Relaxed structures: IrNiSi

In IrNiSi, one Si atom in 8 was replaced by Zn, Ga or Sb. All runs used one cell of 24 atoms, in which the atoms and the lattice relaxed.

IrNiSi (F-43m), relaxed in SOGGA (VASP):
{"group": "F-43m", "cell": {"a": 5.421}, "sites": [["Ir", "4b", 0, 0, 0.5], ["Ni", "4a", 0, 0, 0], ["Si", "4d", 0.25, 0.25, 0.75]]}

IrNiSi (F-43m), relaxed in r2SCAN+SOC (our DFT code):
{"group": "F-43m", "cell": {"a": 5.443}, "sites": [["Ir", "4b", 0, 0, 0.5], ["Ni", "4a", 0, 0, 0], ["Si", "4d", 0.25, 0.25, 0.75]]}

IrNiSi (F-43m), relaxed in HSE06 (our DFT code):
{"group": "F-43m", "cell": {"a": 5.425}, "sites": [["Ir", "4b", 0, 0, 0.5], ["Ni", "4a", 0, 0, 0], ["Si", "4d", 0.25, 0.25, 0.75]]}

Zn substituting for Si in IrNiSi (F-43m), 1 in 8, relaxed in r2SCAN (our DFT code):
{"group": "F-43m", "cell": {"a": 10.921}, "sites": [["Ir", "16e", 0.1204, 0.1204, 0.8796], ["Ir", "16e", 0.1255, 0.1255, 0.3745], ["Ni", "16e", 0.1235, 0.1235, 0.6235], ["Ni", "16e", 0.1256, 0.1256, 0.1256], ["Si", "4c", 0.25, 0.25, 0.25], ["Si", "24f", 0, 0, 0.2513], ["Zn", "4d", 0.25, 0.25, 0.75]]}

Zn substituting for Si in IrNiSi (F-43m), 1 in 8, relaxed in PBEsol (our DFT code):
{"group": "F-43m", "cell": {"a": 10.894}, "sites": [["Ir", "16e", 0.1206, 0.1206, 0.8794], ["Ir", "16e", 0.1255, 0.1255, 0.3745], ["Ni", "16e", 0.1236, 0.1236, 0.6236], ["Ni", "16e", 0.1255, 0.1255, 0.1255], ["Si", "4c", 0.25, 0.25, 0.25], ["Si", "24f", 0, 0, 0.2513], ["Zn", "4d", 0.25, 0.25, 0.75]]}

Zn substituting for Si in IrNiSi (F-43m), 1 in 8, relaxed in SOGGA (VASP):
{"group": "F-43m", "cell": {"a": 10.874}, "sites": [["Ir", "16e", 0.1207, 0.1207, 0.8793], ["Ir", "16e", 0.1255, 0.1255, 0.3745], ["Ni", "16e", 0.1236, 0.1236, 0.6236], ["Ni", "16e", 0.1255, 0.1255, 0.1255], ["Si", "4c", 0.25, 0.25, 0.25], ["Si", "24f", 0, 0, 0.2513], ["Zn", "4d", 0.25, 0.25, 0.75]]}

Zn substituting for Si in IrNiSi (F-43m), 1 in 8, relaxed in r2SCAN+SOC (our DFT code):
{"group": "F-43m", "cell": {"a": 10.922}, "sites": [["Ir", "16e", 0.1203, 0.1203, 0.8797], ["Ir", "16e", 0.1255, 0.1255, 0.3745], ["Ni", "16e", 0.1234, 0.1234, 0.6234], ["Ni", "16e", 0.1256, 0.1256, 0.1256], ["Si", "4c", 0.25, 0.25, 0.25], ["Si", "24f", 0, 0, 0.2514], ["Zn", "4d", 0.25, 0.25, 0.75]]}

Zn substituting for Si in IrNiSi (F-43m), 1 in 8, relaxed in HSE06 (our DFT code):
{"group": "F-43m", "cell": {"a": 10.893}, "sites": [["Ir", "16e", 0.1194, 0.1194, 0.8806], ["Ir", "16e", 0.1256, 0.1256, 0.3744], ["Ni", "16e", 0.1231, 0.1231, 0.6231], ["Ni", "16e", 0.1259, 0.1259, 0.1259], ["Si", "4c", 0.25, 0.25, 0.25], ["Si", "24f", 0, 0, 0.2517], ["Zn", "4d", 0.25, 0.25, 0.75]]}

Ga substituting for Si in IrNiSi (F-43m), 1 in 8, relaxed in r2SCAN (our DFT code):
{"group": "F-43m", "cell": {"a": 10.925}, "sites": [["Ga", "4d", 0.25, 0.25, 0.75], ["Ir", "16e", 0.1212, 0.1212, 0.8788], ["Ir", "16e", 0.1254, 0.1254, 0.3746], ["Ni", "16e", 0.1233, 0.1233, 0.6233], ["Ni", "16e", 0.1256, 0.1256, 0.1256], ["Si", "4c", 0.25, 0.25, 0.25], ["Si", "24f", 0, 0, 0.251]]}

Ga substituting for Si in IrNiSi (F-43m), 1 in 8, relaxed in PBEsol (our DFT code):
{"group": "F-43m", "cell": {"a": 10.899}, "sites": [["Ga", "4d", 0.25, 0.25, 0.75], ["Ir", "16e", 0.1212, 0.1212, 0.8788], ["Ir", "16e", 0.1254, 0.1254, 0.3746], ["Ni", "16e", 0.1234, 0.1234, 0.6234], ["Ni", "16e", 0.1255, 0.1255, 0.1255], ["Si", "4c", 0.25, 0.25, 0.25], ["Si", "24f", 0, 0, 0.2511]]}

Ga substituting for Si in IrNiSi (F-43m), 1 in 8, relaxed in SOGGA (VASP):
{"group": "F-43m", "cell": {"a": 10.878}, "sites": [["Ga", "4d", 0.25, 0.25, 0.75], ["Ir", "16e", 0.1213, 0.1213, 0.8787], ["Ir", "16e", 0.1254, 0.1254, 0.3746], ["Ni", "16e", 0.1234, 0.1234, 0.6234], ["Ni", "16e", 0.1255, 0.1255, 0.1255], ["Si", "4c", 0.25, 0.25, 0.25], ["Si", "24f", 0, 0, 0.2511]]}

Ga substituting for Si in IrNiSi (F-43m), 1 in 8, relaxed in r2SCAN+SOC (our DFT code):
{"group": "F-43m", "cell": {"a": 10.925}, "sites": [["Ga", "4d", 0.25, 0.25, 0.75], ["Ir", "16e", 0.1211, 0.1211, 0.8789], ["Ir", "16e", 0.1254, 0.1254, 0.3746], ["Ni", "16e", 0.1232, 0.1232, 0.6232], ["Ni", "16e", 0.1256, 0.1256, 0.1256], ["Si", "4c", 0.25, 0.25, 0.25], ["Si", "24f", 0, 0, 0.2511]]}

Ga substituting for Si in IrNiSi (F-43m), 1 in 8, relaxed in HSE06 (our DFT code):
{"group": "F-43m", "cell": {"a": 10.892}, "sites": [["Ga", "4d", 0.25, 0.25, 0.75], ["Ir", "16e", 0.1208, 0.1208, 0.8792], ["Ir", "16e", 0.1254, 0.1254, 0.3746], ["Ni", "16e", 0.1232, 0.1232, 0.6232], ["Ni", "16e", 0.1257, 0.1257, 0.1257], ["Si", "4c", 0.25, 0.25, 0.25], ["Si", "24f", 0, 0, 0.2512]]}

Sb substituting for Si in IrNiSi (F-43m), 1 in 8, relaxed in r2SCAN (our DFT code):
{"group": "F-43m", "cell": {"a": 11.011}, "sites": [["Ir", "16e", 0.1173, 0.1173, 0.8827], ["Ir", "16e", 0.1256, 0.1256, 0.3744], ["Ni", "16e", 0.12, 0.12, 0.62], ["Ni", "16e", 0.1262, 0.1262, 0.1262], ["Sb", "4d", 0.25, 0.25, 0.75], ["Si", "4c", 0.25, 0.25, 0.25], ["Si", "24f", 0, 0, 0.2523]]}

Sb substituting for Si in IrNiSi (F-43m), 1 in 8, relaxed in PBEsol (our DFT code):
{"group": "F-43m", "cell": {"a": 10.983}, "sites": [["Ir", "16e", 0.1172, 0.1172, 0.8828], ["Ir", "16e", 0.1257, 0.1257, 0.3743], ["Ni", "16e", 0.1201, 0.1201, 0.6201], ["Ni", "16e", 0.1262, 0.1262, 0.1262], ["Sb", "4d", 0.25, 0.25, 0.75], ["Si", "4c", 0.25, 0.25, 0.25], ["Si", "24f", 0, 0, 0.2524]]}

Sb substituting for Si in IrNiSi (F-43m), 1 in 8, relaxed in SOGGA (VASP):
{"group": "F-43m", "cell": {"a": 10.961}, "sites": [["Ir", "16e", 0.1172, 0.1172, 0.8828], ["Ir", "16e", 0.1257, 0.1257, 0.3743], ["Ni", "16e", 0.1202, 0.1202, 0.6202], ["Ni", "16e", 0.1262, 0.1262, 0.1262], ["Sb", "4d", 0.25, 0.25, 0.75], ["Si", "4c", 0.25, 0.25, 0.25], ["Si", "24f", 0, 0, 0.2525]]}

Sb substituting for Si in IrNiSi (F-43m), 1 in 8, relaxed in r2SCAN+SOC (our DFT code):
{"group": "F-43m", "cell": {"a": 11.011}, "sites": [["Ir", "16e", 0.1173, 0.1173, 0.8827], ["Ir", "16e", 0.1256, 0.1256, 0.3744], ["Ni", "16e", 0.12, 0.12, 0.62], ["Ni", "16e", 0.1262, 0.1262, 0.1262], ["Sb", "4d", 0.25, 0.25, 0.75], ["Si", "4c", 0.25, 0.25, 0.25], ["Si", "24f", 0, 0, 0.2523]]}

Sb substituting for Si in IrNiSi (F-43m), 1 in 8, relaxed in HSE06 (our DFT code):
{"group": "F-43m", "cell": {"a": 10.973}, "sites": [["Ir", "16e", 0.1173, 0.1173, 0.8827], ["Ir", "16e", 0.1256, 0.1256, 0.3744], ["Ni", "16e", 0.1204, 0.1204, 0.6204], ["Ni", "16e", 0.1263, 0.1263, 0.1263], ["Sb", "4d", 0.25, 0.25, 0.75], ["Si", "4c", 0.25, 0.25, 0.25], ["Si", "24f", 0, 0, 0.2525]]}
